Crystal record: MgZnAl4Se8 (R3m)

This crystal was modelled from MgMnIn4Se8 (R3m) by replacing Mn by Zn, then replacing In by Al.

Method
Our DFT code relaxed the cell in HSE06, with our DFT code's soft PAW datasets, plane waves to 420 eV, Gaussian smearing of 0.02 eV. A copy was also relaxed with r2SCAN (our DFT code) and the machine-learned potential MACE-MPA-0.

Computing times, on virtual CPUs of a shared AMD EPYC server
Method | k-points | One run
HSE06 (our DFT code) | 4×4×4 | 80 s on 4 CPUs
r2SCAN (our DFT code) | 4×4×4 | 55 s on 1 CPU
r2SCAN+D3(BJ) (our DFT code) | 4×4×4 | 58 s on 2 CPUs
r2SCAN50 (VASP) | 2×2×2 | not given
MACE-MPA-0 | n/a | under 1 s on 1 CPU
One run is the wall time to compute the 14-atom cell from scratch, at fixed geometry with those k-points, plus any analysis of its bands, orbitals and charges, which differs between methods.

Structure
The crystal is trigonal (R3m). Its primitive cell in POSCAR format:
MgZnAl4Se8
1.0
3.7807 2.1828 6.1811
-3.7807 2.1828 6.1811
0 -4.3656 6.1811
Mg Zn Se Al
1 1 8 4
Direct
0.0012 0.0012 0.0012
0.3756 0.3756 0.3756
0.1387 0.1387 0.1387
0.625 0.625 0.625
0.6243 0.1574 0.6243
0.6243 0.6243 0.1574
0.1574 0.6243 0.6243
0.1372 0.5969 0.1372
0.1372 0.1372 0.5969
0.5969 0.1372 0.1372
0.7612 0.7612 0.7612
0.376 0.8926 0.376
0.376 0.376 0.8926
0.8926 0.376 0.376

Stability
At 0 K, MACE-MPA-0 finds no imaginary vibration at the zone centre.

Properties
Band gap (eV): HSE06 gives 1.71, r2SCAN gives 1.39
Formation energy (eV/atom): HSE06 gives −0.961, r2SCAN gives −0.973, MACE-MPA-0 gives −0.823
Volume per atom (Å³): HSE06 gives 21.86, r2SCAN gives 21.91, MACE-MPA-0 gives 22.37
Bulk modulus (GPa): MACE-MPA-0 gives 65

In HSE06 the gap is direct. r2SCAN50 typically makes a semiconductor's gap 2.2 eV too wide. The hybrid r2SCAN50 in the program VASP disagrees on the band gap, giving 4.24 eV. SOGGA typically makes a semiconductor's gap 1.2 eV too narrow. SOGGA in the program VASP disagrees on the band gap, giving 0.74 eV.